Relaxed structures from a DFT study of Re on Ge's site in Ge (Fd-3m)

They can include metastable forms, forms that only their symmetry keeps from distorting, and reference structures, such as a clean host or a free molecule. Many lattices were held, and may come from another functional.

A supercell with the defect (63 Ge and 1 Re atoms, charge -1), relaxed in r2SCAN:
64
Lattice="0 0 11.3609 0 -11.3609 0 11.3609 0 0" pbc="T T T"
Re 0.71 -10.651 0.71
Ge 6.39 -10.651 0.711
Ge 3.545 -7.815 0.702
Ge 9.234 -7.814 0.718
Ge 0.71 -4.97 0.711
Ge 6.39 -4.971 0.711
Ge 3.547 -2.127 0.718
Ge 9.234 -2.127 0.703
Ge 10.689 -9.27 2.091
Ge 4.966 -9.23 2.132
Ge 2.13 -6.395 2.132
Ge 7.809 -6.389 2.129
Ge 4.971 -3.552 2.129
Ge 10.65 -3.547 2.131
Ge 2.092 -0.672 2.091
Ge 7.814 -0.711 2.131
Ge 3.545 -10.658 3.547
Ge 9.234 -10.643 3.547
Ge 0.701 -7.815 3.547
Ge 6.389 -7.813 3.549
Ge 3.547 -4.971 3.549
Ge 9.232 -4.97 3.549
Ge 0.718 -2.127 3.547
Ge 6.39 -2.128 3.549
Ge 2.13 -9.23 4.967
Ge 7.809 -9.233 4.972
Ge 4.969 -6.391 4.97
Ge 10.653 -6.39 4.972
Ge 2.128 -3.551 4.972
Ge 7.811 -3.549 4.97
Ge 4.971 -0.707 4.972
Ge 10.65 -0.711 4.967
Ge 0.71 -10.651 6.391
Ge 6.39 -10.651 6.391
Ge 3.548 -7.813 6.39
Ge 9.233 -7.813 6.392
Ge 0.71 -4.971 6.391
Ge 6.39 -4.97 6.391
Ge 3.548 -2.128 6.391
Ge 9.233 -2.128 6.39
Ge 4.971 -9.233 7.81
Ge 10.65 -9.23 7.815
Ge 2.128 -6.389 7.81
Ge 7.812 -6.392 7.812
Ge 10.653 -3.552 7.81
Ge 4.969 -3.549 7.812
Ge 2.131 -0.711 7.815
Ge 7.809 -0.708 7.81
Ge 9.234 -10.659 9.235
Ge 3.547 -10.644 9.234
Ge 0.718 -7.815 9.235
Ge 6.391 -7.813 9.234
Ge 3.548 -4.97 9.233
Ge 9.233 -4.971 9.234
Ge 0.702 -2.127 9.235
Ge 6.39 -2.128 9.233
Ge 2.091 -9.271 10.689
Ge 7.814 -9.23 10.651
Ge 4.971 -6.39 10.654
Ge 10.65 -6.395 10.651
Ge 7.809 -3.552 10.654
Ge 2.131 -3.546 10.65
Ge 4.967 -0.711 10.65
Ge 10.689 -0.671 10.69

A supercell with the defect (215 Ge and 1 Re atoms, charge -1), relaxed in r2SCAN:
216
Lattice="0 0 17.0413 0 -17.0413 0 17.0413 0 0" pbc="T T T"
Re 0.713 -16.334 0.708
Ge 6.382 -16.332 0.709
Ge 12.083 -16.333 0.708
Ge 3.545 -13.499 0.702
Ge 9.232 -13.494 0.709
Ge 14.915 -13.495 0.72
Ge 0.712 -10.662 0.708
Ge 6.393 -10.651 0.71
Ge 12.07 -10.65 0.71
Ge 3.55 -7.811 0.71
Ge 9.232 -7.812 0.711
Ge 14.914 -7.812 0.709
Ge 0.711 -4.962 0.709
Ge 6.394 -4.974 0.711
Ge 12.071 -4.973 0.71
Ge 3.549 -2.129 0.72
Ge 9.231 -2.129 0.71
Ge 14.919 -2.126 0.702
Ge 16.372 -14.952 2.089
Ge 4.964 -14.908 2.133
Ge 10.655 -14.914 2.128
Ge 2.131 -12.079 2.134
Ge 7.81 -12.072 2.131
Ge 13.489 -12.069 2.127
Ge 4.969 -9.231 2.131
Ge 10.65 -9.23 2.13
Ge 16.334 -9.235 2.128
Ge 2.127 -6.386 2.129
Ge 7.811 -6.392 2.13
Ge 13.491 -6.39 2.131
Ge 4.973 -3.553 2.127
Ge 10.651 -3.549 2.131
Ge 16.328 -3.545 2.133
Ge 2.091 -0.672 2.088
Ge 7.806 -0.707 2.129
Ge 13.499 -0.712 2.134
Ge 3.545 -16.339 3.543
Ge 9.232 -16.332 3.547
Ge 14.915 -16.322 3.546
Ge 0.699 -13.496 3.545
Ge 6.389 -13.494 3.547
Ge 12.074 -13.492 3.549
Ge 3.548 -10.655 3.547
Ge 9.232 -10.652 3.549
Ge 14.913 -10.654 3.549
Ge 0.711 -7.812 3.548
Ge 6.39 -7.811 3.55
Ge 12.072 -7.812 3.549
Ge 9.231 -4.97 3.55
Ge 14.914 -4.969 3.547
Ge 0.718 -2.127 3.543
Ge 6.387 -2.129 3.55
Ge 12.075 -2.128 3.547
Ge 3.549 -4.968 3.55
Ge 2.131 -14.907 4.962
Ge 7.81 -14.91 4.97
Ge 13.489 -14.915 4.972
Ge 4.968 -12.072 4.969
Ge 10.652 -12.072 4.969
Ge 16.335 -12.069 4.972
Ge 2.13 -9.231 4.97
Ge 7.81 -9.231 4.97
Ge 13.492 -9.232 4.969
Ge 4.968 -6.388 4.97
Ge 10.65 -6.39 4.97
Ge 16.33 -6.39 4.97
Ge 2.125 -3.549 4.974
Ge 7.808 -3.548 4.97
Ge 13.492 -3.549 4.969
Ge 4.969 -0.704 4.974
Ge 10.651 -0.71 4.97
Ge 16.327 -0.712 4.963
Ge 0.712 -16.333 6.379
Ge 6.393 -16.331 6.391
Ge 12.07 -16.331 6.391
Ge 3.548 -13.495 6.386
Ge 9.232 -13.492 6.389
Ge 14.913 -13.492 6.387
Ge 0.71 -10.65 6.391
Ge 6.39 -10.653 6.388
Ge 12.073 -10.653 6.389
Ge 3.55 -7.812 6.389
Ge 9.231 -7.811 6.39
Ge 14.912 -7.812 6.389
Ge 0.71 -4.973 6.391
Ge 6.39 -4.97 6.39
Ge 12.073 -4.97 6.389
Ge 3.55 -2.13 6.389
Ge 9.232 -2.13 6.389
Ge 14.914 -2.128 6.387
Ge 4.969 -14.91 7.811
Ge 10.65 -14.911 7.812
Ge 16.334 -14.913 7.807
Ge 2.13 -12.071 7.81
Ge 7.81 -12.071 7.811
Ge 13.492 -12.072 7.81
Ge 4.97 -9.23 7.811
Ge 10.651 -9.231 7.81
Ge 16.331 -9.23 7.812
Ge 2.13 -6.391 7.812
Ge 7.81 -6.39 7.811
Ge 13.491 -6.39 7.811
Ge 4.969 -3.549 7.811
Ge 10.65 -3.549 7.811
Ge 16.33 -3.549 7.811
Ge 2.127 -0.707 7.809
Ge 7.811 -0.71 7.812
Ge 13.491 -0.71 7.81
Ge 3.55 -16.331 9.231
Ge 9.232 -16.331 9.229
Ge 14.914 -16.332 9.229
Ge 0.711 -13.493 9.229
Ge 6.39 -13.492 9.23
Ge 12.072 -13.492 9.23
Ge 3.55 -10.652 9.23
Ge 9.231 -10.652 9.23
Ge 14.912 -10.652 9.23
Ge 0.709 -7.812 9.229
Ge 6.39 -7.811 9.23
Ge 12.072 -7.811 9.23
Ge 3.55 -4.97 9.231
Ge 9.231 -4.97 9.231
Ge 14.912 -4.97 9.23
Ge 0.71 -2.13 9.231
Ge 6.39 -2.13 9.231
Ge 12.072 -2.13 9.23
Ge 7.811 -14.911 10.65
Ge 16.331 -6.392 10.65
Ge 2.127 -14.912 10.655
Ge 13.491 -14.91 10.651
Ge 4.968 -12.071 10.653
Ge 10.65 -12.071 10.652
Ge 16.33 -12.071 10.651
Ge 2.13 -9.229 10.651
Ge 7.81 -9.23 10.652
Ge 13.491 -9.231 10.652
Ge 4.969 -6.389 10.653
Ge 10.65 -6.39 10.652
Ge 2.129 -3.549 10.653
Ge 7.809 -3.549 10.653
Ge 13.491 -3.548 10.653
Ge 4.969 -0.709 10.653
Ge 10.649 -0.71 10.651
Ge 16.332 -0.707 10.655
Ge 0.711 -16.332 12.079
Ge 6.394 -16.331 12.067
Ge 12.071 -16.331 12.068
Ge 3.549 -13.491 12.074
Ge 9.231 -13.492 12.071
Ge 14.914 -13.494 12.072
Ge 0.71 -10.65 12.068
Ge 6.39 -10.652 12.071
Ge 12.073 -10.653 12.071
Ge 3.55 -7.811 12.071
Ge 9.231 -7.811 12.071
Ge 14.912 -7.811 12.071
Ge 0.709 -4.974 12.067
Ge 6.389 -4.969 12.072
Ge 12.072 -4.97 12.071
Ge 3.547 -2.127 12.074
Ge 9.231 -2.13 12.071
Ge 14.911 -2.129 12.074
Ge 4.973 -14.914 13.489
Ge 10.651 -14.91 13.492
Ge 16.328 -14.908 13.497
Ge 2.125 -12.067 13.492
Ge 7.808 -12.072 13.494
Ge 13.492 -12.072 13.493
Ge 4.969 -9.23 13.493
Ge 10.65 -9.23 13.492
Ge 16.33 -9.231 13.492
Ge 2.129 -6.389 13.493
Ge 7.809 -6.389 13.492
Ge 13.491 -6.388 13.493
Ge 16.334 -3.553 13.489
Ge 4.967 -3.547 13.494
Ge 10.65 -3.549 13.493
Ge 2.131 -0.712 13.5
Ge 7.809 -0.709 13.493
Ge 13.488 -0.705 13.493
Ge 3.549 -16.321 14.913
Ge 9.231 -16.331 14.912
Ge 14.919 -16.339 14.915
Ge 0.718 -13.498 14.915
Ge 6.387 -13.491 14.913
Ge 12.075 -13.494 14.913
Ge 3.55 -10.652 14.911
Ge 9.232 -10.652 14.912
Ge 14.914 -10.655 14.913
Ge 0.71 -7.811 14.912
Ge 6.39 -7.811 14.911
Ge 12.072 -7.812 14.912
Ge 3.547 -4.968 14.914
Ge 9.231 -4.97 14.912
Ge 14.911 -4.967 14.912
Ge 0.699 -2.128 14.913
Ge 6.388 -2.128 14.914
Ge 12.072 -2.13 14.911
Ge 7.806 -14.912 16.335
Ge 13.499 -14.907 16.33
Ge 4.969 -12.068 16.337
Ge 10.651 -12.071 16.332
Ge 16.327 -12.079 16.33
Ge 2.127 -9.232 16.335
Ge 7.811 -9.229 16.331
Ge 13.491 -9.231 16.332
Ge 4.969 -6.389 16.332
Ge 10.649 -6.39 16.331
Ge 16.332 -6.386 16.334
Ge 2.131 -3.542 16.33
Ge 7.809 -3.549 16.332
Ge 13.488 -3.549 16.337
Ge 4.962 -0.712 16.33
Ge 10.653 -0.707 16.335
Ge 2.091 -14.953 16.369
Ge 16.374 -0.67 16.371

A supercell with the defect (63 Ge and 1 Re atoms, charge -1), relaxed in HSE06 with r2SCAN's correction to the forces for the k-mesh:
64
Lattice="0 0 11.3504 0 -11.3504 0 11.3504 0 0" pbc="T T T"
Re 0.712 -10.643 0.707
Ge 6.385 -10.642 0.709
Ge 3.543 -7.808 0.702
Ge 9.228 -7.809 0.718
Ge 0.71 -4.966 0.709
Ge 6.386 -4.967 0.709
Ge 3.544 -2.126 0.716
Ge 9.227 -2.124 0.702
Ge 10.681 -9.262 2.088
Ge 4.961 -9.221 2.13
Ge 2.127 -6.388 2.13
Ge 7.802 -6.383 2.126
Ge 4.966 -3.548 2.126
Ge 10.639 -3.542 2.13
Ge 2.09 -0.671 2.09
Ge 7.807 -0.709 2.13
Ge 3.543 -10.648 3.542
Ge 9.228 -10.632 3.541
Ge 0.7 -7.809 3.541
Ge 6.385 -7.806 3.544
Ge 3.546 -4.967 3.543
Ge 9.225 -4.966 3.544
Ge 0.716 -2.124 3.543
Ge 6.386 -2.127 3.544
Ge 2.127 -9.22 4.962
Ge 7.802 -9.224 4.967
Ge 4.964 -6.385 4.965
Ge 10.643 -6.383 4.967
Ge 2.126 -3.547 4.967
Ge 7.803 -3.545 4.965
Ge 4.966 -0.706 4.967
Ge 10.639 -0.708 4.963
Ge 0.71 -10.641 6.384
Ge 6.386 -10.641 6.384
Ge 3.546 -7.807 6.383
Ge 9.225 -7.806 6.384
Ge 0.71 -4.967 6.384
Ge 6.385 -4.967 6.384
Ge 3.545 -2.127 6.384
Ge 9.225 -2.127 6.383
Ge 4.966 -9.224 7.803
Ge 10.639 -9.221 7.809
Ge 2.126 -6.384 7.803
Ge 7.803 -6.385 7.805
Ge 4.963 -3.545 7.805
Ge 10.643 -3.548 7.802
Ge 2.128 -0.709 7.809
Ge 7.802 -0.707 7.803
Ge 3.544 -10.634 9.225
Ge 9.227 -10.649 9.226
Ge 0.717 -7.808 9.227
Ge 6.386 -7.807 9.223
Ge 3.545 -4.966 9.224
Ge 9.225 -4.967 9.223
Ge 0.701 -2.126 9.225
Ge 6.385 -2.127 9.223
Ge 7.807 -9.22 10.642
Ge 4.966 -6.383 10.644
Ge 10.639 -6.387 10.642
Ge 2.128 -3.542 10.641
Ge 7.802 -3.547 10.643
Ge 4.961 -0.709 10.641
Ge 2.09 -9.261 10.679
Ge 10.68 -0.67 10.68

A supercell with the defect (63 Ge and 1 Re atoms, charge -1), relaxed in PBEsol with r2SCAN's correction to the forces for the k-mesh:
64
Lattice="0 0 11.4023 0 -11.4023 0 11.4023 0 0" pbc="T T T"
Re 0.714 -10.691 0.712
Ge 6.415 -10.691 0.712
Ge 3.558 -7.846 0.704
Ge 9.271 -7.846 0.719
Ge 0.714 -4.989 0.712
Ge 6.415 -4.989 0.712
Ge 3.558 -2.133 0.719
Ge 9.271 -2.133 0.704
Ge 4.984 -9.263 2.139
Ge 10.737 -9.312 2.09
Ge 2.138 -6.417 2.139
Ge 7.838 -6.412 2.137
Ge 4.988 -3.563 2.137
Ge 10.688 -3.558 2.139
Ge 2.089 -0.663 2.09
Ge 7.842 -0.712 2.139
Ge 3.558 -10.698 3.556
Ge 9.271 -10.683 3.556
Ge 0.706 -7.846 3.556
Ge 6.414 -7.842 3.56
Ge 3.562 -4.991 3.56
Ge 9.267 -4.988 3.56
Ge 0.721 -2.133 3.556
Ge 6.416 -2.137 3.56
Ge 2.138 -9.263 4.985
Ge 7.838 -9.265 4.99
Ge 4.987 -6.414 4.988
Ge 10.69 -6.412 4.99
Ge 2.135 -3.563 4.99
Ge 7.839 -3.561 4.988
Ge 4.988 -0.71 4.99
Ge 10.688 -0.712 4.985
Ge 0.714 -10.691 6.413
Ge 6.415 -10.691 6.413
Ge 3.562 -7.842 6.412
Ge 9.267 -7.842 6.414
Ge 0.714 -4.989 6.413
Ge 6.415 -4.989 6.413
Ge 3.562 -2.137 6.414
Ge 9.267 -2.137 6.412
Ge 4.988 -9.265 7.84
Ge 10.688 -9.263 7.844
Ge 2.135 -6.412 7.84
Ge 7.839 -6.414 7.841
Ge 4.987 -3.561 7.841
Ge 10.69 -3.563 7.84
Ge 2.138 -0.712 7.844
Ge 7.838 -0.71 7.84
Ge 3.558 -10.683 9.27
Ge 9.271 -10.698 9.27
Ge 0.721 -7.846 9.27
Ge 6.416 -7.842 9.266
Ge 3.562 -4.988 9.266
Ge 9.267 -4.991 9.266
Ge 0.706 -2.133 9.27
Ge 6.414 -2.137 9.266
Ge 2.089 -9.312 10.739
Ge 7.842 -9.263 10.69
Ge 4.988 -6.412 10.692
Ge 10.688 -6.417 10.69
Ge 2.138 -3.558 10.69
Ge 7.838 -3.563 10.692
Ge 4.984 -0.712 10.69
Ge 10.737 -0.663 10.739
